Relaxed structures: Ge2SiN4

One point defect at a time was put into Ge2SiN4: Ge-on-Si antisite; Ge vacancy (4-fold site). The perfect cell has 28 atoms. Its lattice was held, and the atoms relaxed.

A neutral Ge-on-Si antisite in Ge2SiN4 (Imma), 28-atom cell, relaxed in PBE (VASP):
{"group": "P2/m", "cell": {"a": 5.736, "b": 5.765, "c": 8.138, "beta": 90.0}, "sites": [["Ge", "1d", 0.5, 0, 0], ["Ge", "2m", 0.2497, 0, 0.6249], ["Ge", "2n", 0.2472, 0.5, 0.8712], ["Ge", "4o", 0.2478, 0.2509, 0.2518], ["N", "2m", 0.0123, 0, 0.2346], ["N", "2m", 0.4818, 0, 0.2436], ["N", "2n", 0.0136, 0.5, 0.2684], ["N", "2n", 0.4863, 0.5, 0.2658], ["N", "4o", 0.2405, 0.2305, 0.0062], ["N", "4o", 0.2492, 0.2768, 0.4957], ["Si", "1a", 0, 0, 0], ["Si", "1f", 0, 0.5, 0.5], ["Si", "1h", 0.5, 0.5, 0.5]]}

A neutral Ge vacancy (4-fold site) in Ge2SiN4 (Imma), 28-atom cell, relaxed in PBE (VASP) (doubtful: the cell, or its vacuum, may be too small for this result):
27
Lattice="0 5.7356 0 5.7648 0 0 0 0 -8.1377" pbc="T T T"
N 1.305 4.302 -8.108
N 4.459 4.302 -8.108
N 0 2.977 -6.238
N 0 5.627 -6.238
Ge 1.418 4.302 -6.055
Ge 4.347 4.302 -6.055
N 2.882 3.08 -5.875
N 2.882 5.523 -5.875
Ge 0 1.434 -5.174
N 1.591 1.434 -4.063
N 4.174 1.434 -4.063
Si 2.882 2.893 -4.052
Si 2.882 5.71 -4.052
N 1.572 4.302 -4.04
N 4.193 4.302 -4.04
Ge 0 4.302 -3.058
N 2.882 0.114 -2.112
Ge 1.393 1.434 -2.069
Ge 4.371 1.434 -2.069
N 2.882 2.754 -2.112
N 0 0.03 -1.961
N 0 2.837 -1.961
Ge 2.882 4.302 -1.024
N 0.889 1.434 -0.116
N 4.876 1.434 -0.116
Si 0 2.991 -0.028
Si 0 5.612 -0.028
